Relaxed structures: ZrTi4S10

In ZrTi4S10, one S atom in 30 (site 3 of 5) was replaced by P, As or Se. All runs used one cell of 45 atoms, in which the atoms and the lattice relaxed.

ZrTi4S10 (P-3m1), relaxed in r2SCAN+rVV10:
{"group": "P-3m1", "cell": {"a": 3.47, "c": 28.773}, "sites": [["S", "2d", "1/3", "2/3", 0.1469], ["S", "2d", "1/3", "2/3", 0.3448], ["S", "2d", "1/3", "2/3", 0.5534], ["S", "2d", "1/3", "2/3", 0.7512], ["S", "2d", "1/3", "2/3", 0.9491], ["Ti", "2c", 0, 0, 0.0989], ["Ti", "2c", 0, 0, 0.2968], ["Zr", "1b", 0, 0, 0.5]]}

ZrTi4S10 (P-3m1), relaxed in HSE06+D3(BJ):
{"group": "P-3m1", "cell": {"a": 3.414, "c": 27.822}, "sites": [["S", "2d", "1/3", "2/3", 0.0493], ["S", "2d", "1/3", "2/3", 0.2477], ["S", "2d", "1/3", "2/3", 0.4447], ["S", "2d", "1/3", "2/3", 0.6531], ["S", "2d", "1/3", "2/3", 0.8514], ["Ti", "2c", 0, 0, 0.099], ["Ti", "2c", 0, 0, 0.2973], ["Zr", "1b", 0, 0, 0.5]]}

P substituting for S (site 3 of 5) in ZrTi4S10 (P-3m1), 1 in 30, relaxed in r2SCAN+D3(BJ):
{"group": "P31m", "cell": {"a": 6.005, "c": 28.246}, "sites": [["P", "1a", 0, 0, 0.8496], ["S", "1a", 0, 0, 0.0479], ["S", "1a", 0, 0, 0.2471], ["S", "1a", 0, 0, 0.447], ["S", "1a", 0, 0, 0.6574], ["S", "2b", "1/3", "2/3", 0.0478], ["S", "2b", "1/3", "2/3", 0.2471], ["S", "2b", "1/3", "2/3", 0.447], ["S", "2b", "1/3", "2/3", 0.6576], ["S", "2b", "1/3", "2/3", 0.8515], ["S", "3c", 0, 0.6666, 0.1454], ["S", "3c", 0, 0.6666, 0.5556], ["S", "3c", 0, 0.6667, 0.3447], ["S", "3c", 0, 0.6685, 0.9488], ["S", "3c", 0, 0.6691, 0.7551], ["Ti", "3c", 0, 0.3308, 0.9001], ["Ti", "3c", 0, 0.3333, 0.0966], ["Ti", "3c", 0, 0.3333, 0.2959], ["Ti", "3c", 0, 0.3334, 0.7062], ["Zr", "3c", 0, 0.3333, 0.5013]]}

P substituting for S (site 3 of 5) in ZrTi4S10 (P-3m1), 1 in 30, relaxed in rVV10:
{"group": "P31m", "cell": {"a": 6.069, "c": 28.399}, "sites": [["P", "1a", 0, 0, 0.8496], ["S", "1a", 0, 0, 0.0481], ["S", "1a", 0, 0, 0.2469], ["S", "1a", 0, 0, 0.4463], ["S", "1a", 0, 0, 0.6561], ["S", "2b", "1/3", "2/3", 0.0481], ["S", "2b", "1/3", "2/3", 0.2469], ["S", "2b", "1/3", "2/3", 0.4463], ["S", "2b", "1/3", "2/3", 0.6564], ["S", "2b", "1/3", "2/3", 0.8515], ["S", "3c", 0, 0.6666, 0.1464], ["S", "3c", 0, 0.6666, 0.5555], ["S", "3c", 0, 0.6667, 0.3453], ["S", "3c", 0, 0.6683, 0.9496], ["S", "3c", 0, 0.669, 0.7547], ["Ti", "3c", 0, 0.3304, 0.9004], ["Ti", "3c", 0, 0.3333, 0.0973], ["Ti", "3c", 0, 0.3333, 0.7053], ["Ti", "3c", 0, 0.3333, 0.2961], ["Zr", "3c", 0, 0.3333, 0.5009]]}

P substituting for S (site 3 of 5) in ZrTi4S10 (P-3m1), 1 in 30, relaxed in r2SCAN+rVV10:
{"group": "P31m", "cell": {"a": 6.018, "c": 28.396}, "sites": [["P", "1a", 0, 0, 0.8499], ["S", "1a", 0, 0, 0.0479], ["S", "1a", 0, 0, 0.2474], ["S", "1a", 0, 0, 0.4474], ["S", "1a", 0, 0, 0.6577], ["S", "2b", "1/3", "2/3", 0.0479], ["S", "2b", "1/3", "2/3", 0.2474], ["S", "2b", "1/3", "2/3", 0.4474], ["S", "2b", "1/3", "2/3", 0.6579], ["S", "2b", "1/3", "2/3", 0.8517], ["S", "3c", 0, 0.6666, 0.145], ["S", "3c", 0, 0.6666, 0.5554], ["S", "3c", 0, 0.6667, 0.3446], ["S", "3c", 0, 0.6687, 0.9485], ["S", "3c", 0, 0.669, 0.755], ["Ti", "3c", 0, 0.331, 0.9], ["Ti", "3c", 0, 0.3333, 0.0964], ["Ti", "3c", 0, 0.3333, 0.296], ["Ti", "3c", 0, 0.3333, 0.7063], ["Zr", "3c", 0, 0.3333, 0.5014]]}

P substituting for S (site 3 of 5) in ZrTi4S10 (P-3m1), 1 in 30, relaxed in HSE06+D3(BJ):
{"group": "P31m", "cell": {"a": 5.905, "c": 27.683}, "sites": [["P", "1a", 0, 0, 0.8479], ["S", "1a", 0, 0, 0.0479], ["S", "1a", 0, 0, 0.247], ["S", "1a", 0, 0, 0.4453], ["S", "1a", 0, 0, 0.6547], ["S", "2b", "1/3", "2/3", 0.0479], ["S", "2b", "1/3", "2/3", 0.247], ["S", "2b", "1/3", "2/3", 0.4453], ["S", "2b", "1/3", "2/3", 0.6549], ["S", "2b", "1/3", "2/3", 0.85], ["S", "3c", 0, 0.6666, 0.1477], ["S", "3c", 0, 0.6667, 0.5565], ["S", "3c", 0, 0.6667, 0.3469], ["S", "3c", 0, 0.6673, 0.9499], ["S", "3c", 0, 0.6687, 0.7546], ["Ti", "3c", 0, 0.3294, 0.8999], ["Ti", "3c", 0, 0.3333, 0.0977], ["Ti", "3c", 0, 0.3333, 0.2969], ["Ti", "3c", 0, 0.3335, 0.7047], ["Zr", "3c", 0, 0.3333, 0.5009]]}

As substituting for S (site 3 of 5) in ZrTi4S10 (P-3m1), 1 in 30, relaxed in r2SCAN+D3(BJ):
{"group": "P31m", "cell": {"a": 6.008, "c": 28.309}, "sites": [["As", "1a", 0, 0, 0.8457], ["S", "1a", 0, 0, 0.0486], ["S", "1a", 0, 0, 0.2475], ["S", "1a", 0, 0, 0.447], ["S", "1a", 0, 0, 0.6567], ["S", "2b", "1/3", "2/3", 0.0486], ["S", "2b", "1/3", "2/3", 0.2475], ["S", "2b", "1/3", "2/3", 0.447], ["S", "2b", "1/3", "2/3", 0.6571], ["S", "2b", "1/3", "2/3", 0.8517], ["S", "3c", 0, 0.6666, 0.5553], ["S", "3c", 0, 0.6666, 0.1459], ["S", "3c", 0, 0.6667, 0.3449], ["S", "3c", 0, 0.6698, 0.7544], ["S", "3c", 0, 0.6714, 0.9489], ["Ti", "3c", 0, "1/3", 0.2962], ["Ti", "3c", 0, 0.3334, 0.0973], ["Ti", "3c", 0, 0.3334, 0.7054], ["Ti", "3c", 0, 0.3368, 0.9009], ["Zr", "3c", 0, 0.3333, 0.5011]]}

As substituting for S (site 3 of 5) in ZrTi4S10 (P-3m1), 1 in 30, relaxed in rVV10:
{"group": "P31m", "cell": {"a": 6.073, "c": 28.467}, "sites": [["As", "1a", 0, 0, 0.8451], ["S", "1a", 0, 0, 0.049], ["S", "1a", 0, 0, 0.2474], ["S", "1a", 0, 0, 0.4463], ["S", "1a", 0, 0, 0.6554], ["S", "2b", "1/3", "2/3", 0.0489], ["S", "2b", "1/3", "2/3", 0.2474], ["S", "2b", "1/3", "2/3", 0.4463], ["S", "2b", "1/3", "2/3", 0.6558], ["S", "2b", "1/3", "2/3", 0.8517], ["S", "3c", 0, 0.6666, 0.5552], ["S", "3c", 0, 0.6666, 0.147], ["S", "3c", 0, 0.6667, 0.3455], ["S", "3c", 0, 0.6699, 0.7538], ["S", "3c", 0, 0.6717, 0.9498], ["Ti", "3c", 0, 0.3333, 0.2964], ["Ti", "3c", 0, 0.3333, 0.7044], ["Ti", "3c", 0, 0.3334, 0.098], ["Ti", "3c", 0, 0.3378, 0.9016], ["Zr", "3c", 0, 0.3333, 0.5007]]}

As substituting for S (site 3 of 5) in ZrTi4S10 (P-3m1), 1 in 30, relaxed in r2SCAN+rVV10:
{"group": "P31m", "cell": {"a": 6.02, "c": 28.475}, "sites": [["As", "1a", 0, 0, 0.8458], ["S", "1a", 0, 0, 0.0488], ["S", "1a", 0, 0, 0.2479], ["S", "1a", 0, 0, 0.4474], ["S", "1a", 0, 0, 0.6569], ["S", "2b", "1/3", "2/3", 0.0487], ["S", "2b", "1/3", "2/3", 0.2479], ["S", "2b", "1/3", "2/3", 0.4474], ["S", "2b", "1/3", "2/3", 0.6572], ["S", "2b", "1/3", "2/3", 0.8518], ["S", "3c", 0, 0.6666, 0.555], ["S", "3c", 0, 0.6667, 0.1456], ["S", "3c", 0, "2/3", 0.3448], ["S", "3c", 0, 0.6696, 0.7541], ["S", "3c", 0, 0.6712, 0.9486], ["Ti", "3c", 0, 0.3333, 0.2963], ["Ti", "3c", 0, 0.3333, 0.0972], ["Ti", "3c", 0, 0.3334, 0.7053], ["Ti", "3c", 0, 0.3368, 0.9008], ["Zr", "3c", 0, 0.3333, 0.5012]]}

As substituting for S (site 3 of 5) in ZrTi4S10 (P-3m1), 1 in 30, relaxed in HSE06+D3(BJ):
{"group": "P31m", "cell": {"a": 5.912, "c": 27.727}, "sites": [["As", "1a", 0, 0, 0.8445], ["S", "1a", 0, 0, 0.0486], ["S", "1a", 0, 0, 0.2472], ["S", "1a", 0, 0, 0.4451], ["S", "1a", 0, 0, 0.6541], ["S", "2b", "1/3", "2/3", 0.0485], ["S", "2b", "1/3", "2/3", 0.2472], ["S", "2b", "1/3", "2/3", 0.4451], ["S", "2b", "1/3", "2/3", 0.6543], ["S", "2b", "1/3", "2/3", 0.8509], ["S", "3c", 0, 0.6666, 0.1481], ["S", "3c", 0, 0.6667, 0.556], ["S", "3c", 0, 0.6667, 0.3468], ["S", "3c", 0, 0.6687, 0.7538], ["S", "3c", 0, 0.67, 0.9505], ["Ti", "3c", 0, 0.3333, 0.0983], ["Ti", "3c", 0, 0.3333, 0.297], ["Ti", "3c", 0, 0.3335, 0.704], ["Ti", "3c", 0, 0.3338, 0.9013], ["Zr", "3c", 0, 0.3333, 0.5005]]}

Se substituting for S (site 3 of 5) in ZrTi4S10 (P-3m1), 1 in 30, relaxed in r2SCAN+D3(BJ):
{"group": "P31m", "cell": {"a": 6.007, "c": 28.648}, "sites": [["S", "1a", 0, 0, 0.0516], ["S", "1a", 0, 0, 0.2486], ["S", "1a", 0, 0, 0.4459], ["S", "1a", 0, 0, 0.654], ["S", "2b", "1/3", "2/3", 0.0515], ["S", "2b", "1/3", "2/3", 0.2486], ["S", "2b", "1/3", "2/3", 0.4459], ["S", "2b", "1/3", "2/3", 0.654], ["S", "2b", "1/3", "2/3", 0.8545], ["S", "3c", 0, 0.6661, 0.7502], ["S", "3c", 0, 0.6667, 0.1478], ["S", "3c", 0, 0.6667, 0.5529], ["S", "3c", 0, 0.6667, 0.3448], ["S", "3c", 0, 0.6698, 0.9507], ["Se", "1a", 0, 0, 0.8487], ["Ti", "3c", 0, 0.3333, 0.2967], ["Ti", "3c", 0, 0.3333, 0.0997], ["Ti", "3c", 0, 0.3334, 0.7021], ["Ti", "3c", 0, 0.3379, 0.9031], ["Zr", "3c", 0, "1/3", 0.4994]]}

Se substituting for S (site 3 of 5) in ZrTi4S10 (P-3m1), 1 in 30, relaxed in rVV10:
{"group": "P31m", "cell": {"a": 6.071, "c": 28.736}, "sites": [["S", "1a", 0, 0, 0.0511], ["S", "1a", 0, 0, 0.2482], ["S", "1a", 0, 0, 0.4454], ["S", "1a", 0, 0, 0.6534], ["S", "2b", "1/3", "2/3", 0.0511], ["S", "2b", "1/3", "2/3", 0.2482], ["S", "2b", "1/3", "2/3", 0.4454], ["S", "2b", "1/3", "2/3", 0.6534], ["S", "2b", "1/3", "2/3", 0.8539], ["S", "3c", 0, 0.6662, 0.7506], ["S", "3c", 0, 0.6667, 0.3454], ["S", "3c", 0, "2/3", 0.5533], ["S", "3c", 0, 0.6667, 0.1483], ["S", "3c", 0, 0.6702, 0.9512], ["Se", "1a", 0, 0, 0.8478], ["Ti", "3c", 0, 0.3333, 0.2968], ["Ti", "3c", 0, 0.3334, 0.0998], ["Ti", "3c", 0, 0.3334, 0.702], ["Ti", "3c", 0, 0.3386, 0.9032], ["Zr", "3c", 0, "1/3", 0.4994]]}

Se substituting for S (site 3 of 5) in ZrTi4S10 (P-3m1), 1 in 30, relaxed in r2SCAN+rVV10:
{"group": "P31m", "cell": {"a": 6.018, "c": 28.843}, "sites": [["S", "1a", 0, 0, 0.0519], ["S", "1a", 0, 0, 0.249], ["S", "1a", 0, 0, 0.4463], ["S", "1a", 0, 0, 0.6541], ["S", "2b", "1/3", "2/3", 0.0518], ["S", "2b", "1/3", "2/3", 0.249], ["S", "2b", "1/3", "2/3", 0.4463], ["S", "2b", "1/3", "2/3", 0.6541], ["S", "2b", "1/3", "2/3", 0.8547], ["S", "3c", 0, 0.6662, 0.7498], ["S", "3c", 0, 0.6667, 0.1476], ["S", "3c", 0, "2/3", 0.3447], ["S", "3c", 0, 0.6667, 0.5526], ["S", "3c", 0, 0.6699, 0.9503], ["Se", "1a", 0, 0, 0.8489], ["Ti", "3c", 0, "1/3", 0.2969], ["Ti", "3c", 0, 0.3334, 0.0997], ["Ti", "3c", 0, 0.3334, 0.702], ["Ti", "3c", 0, 0.3379, 0.903], ["Zr", "3c", 0, "1/3", 0.4994]]}

Se substituting for S (site 3 of 5) in ZrTi4S10 (P-3m1), 1 in 30, relaxed in HSE06+D3(BJ):
{"group": "P31m", "cell": {"a": 5.92, "c": 27.858}, "sites": [["S", "1a", 0, 0, 0.0502], ["S", "1a", 0, 0, 0.2477], ["S", "1a", 0, 0, 0.4443], ["S", "1a", 0, 0, 0.6523], ["S", "2b", "1/3", "2/3", 0.0502], ["S", "2b", "1/3", "2/3", 0.2477], ["S", "2b", "1/3", "2/3", 0.4443], ["S", "2b", "1/3", "2/3", 0.6522], ["S", "2b", "1/3", "2/3", 0.8529], ["S", "3c", 0, 0.6658, 0.7512], ["S", "3c", 0, 0.6666, 0.1492], ["S", "3c", 0, 0.6667, 0.3467], ["S", "3c", 0, 0.6667, 0.5546], ["S", "3c", 0, 0.6696, 0.9518], ["Se", "1a", 0, 0, 0.8471], ["Ti", "3c", 0, "1/3", 0.2972], ["Ti", "3c", 0, 0.3333, 0.0997], ["Ti", "3c", 0, 0.3334, 0.7018], ["Ti", "3c", 0, 0.3373, 0.9028], ["Zr", "3c", 0, "1/3", 0.4995]]}
